Relaxed structures: LaYTa2O8

One point defect at a time was put into LaYTa2O8: O vacancy (site 2 of 4); La-on-Ta antisite (site 2 of 2); O interstitial. The perfect cell has 24 atoms. Its lattice was held, and the atoms relaxed.

A neutral O vacancy (site 2 of 4) in LaYTa2O8 (P2), 24-atom cell, relaxed in PBEsol (VASP):
23
Lattice="4.5691 0 5.3209 -5.1977 5.5546 0.0213 -5.1977 -5.5546 0.0213" pbc="T T T"
Ta -7.792 -1.743 0.034
Y -5.208 1.306 0.029
Ta -2.532 -1.665 0.113
O -6.608 -0.46 0.752
O -3.9 -2.456 1.278
O -3.929 3.058 1.275
O -6.734 2.438 1.42
O -1.565 2.416 1.35
O -4.079 0.434 1.814
O -4.109 -5.01 1.866
Ta -2.957 1.674 2.643
Ta -2.912 -3.815 2.689
La -5.54 -1.306 2.711
La -0.271 -1.29 2.703
O -1.765 -5.034 3.548
O -1.706 0.55 3.5
O -4.372 2.273 3.836
O 0.927 2.413 3.974
O -1.913 -2.436 4.056
O -1.991 3.129 4.124
O 0.894 -0.425 4.64
O -4.445 -0.487 4.662
Y -0.58 -4.199 5.311

A neutral La-on-Ta antisite (site 2 of 2) in LaYTa2O8 (P2), 24-atom cell, relaxed in PBEsol (VASP):
24
Lattice="4.5691 0 5.3209 -5.1977 5.5546 0.0213 -5.1977 -5.5546 0.0213" pbc="T T T"
Y -5.095 -4.205 0.044
Ta -7.797 -1.758 0.032
La -2.599 -1.458 0.011
O -6.597 -0.457 0.739
O -1.228 -0.072 0.999
O -3.973 3.032 1.216
O -4.042 -2.65 1.386
O -1.596 2.496 1.362
O -6.741 2.341 1.559
O -4.021 0.406 1.718
O -3.908 -5.196 1.837
Ta -2.907 1.679 2.628
Ta -2.919 -3.875 2.736
La -5.512 -1.304 2.692
La -0.314 -1.339 2.671
O -1.918 0.359 3.526
O -1.806 -5.149 3.646
O -4.283 2.341 3.826
O 0.967 2.496 3.981
O -1.784 2.905 3.978
O -1.854 -2.522 4.147
O 0.6 -0.072 4.343
O -4.427 -0.457 4.646
Y -0.731 1.35 5.319

A neutral O interstitial in LaYTa2O8 (P2), 24-atom cell, relaxed in PBEsol (VASP):
25
Lattice="4.5691 0 5.3209 -5.1977 5.5546 0.0213 -5.1977 -5.5546 0.0213" pbc="T T T"
Y -5.352 -4.12 0.125
Ta -7.812 -1.743 0.124
Ta -2.674 -1.667 0.062
O -6.715 -0.375 0.78
O -1.495 -0.389 0.771
O -4 -2.382 1.36
O -6.837 2.485 1.421
O -1.662 2.514 1.396
O -3.961 3.17 1.442
O -4.185 0.619 1.762
O 1.016 0.629 1.93
Ta -2.98 -3.745 2.736
La -5.609 -1.216 2.716
La -0.391 -1.23 2.718
Ta -3.069 1.743 2.749
O -1.624 0.71 3.399
O -1.795 -4.958 3.527
O -3.726 -0.34 3.992
O -4.348 2.381 4.106
O 0.894 2.494 4.071
O -2.02 3.182 4.095
O -1.905 -2.458 4.168
O 0.69 -0.434 4.648
O -4.832 -0.532 4.958
Y -0.724 1.398 5.328
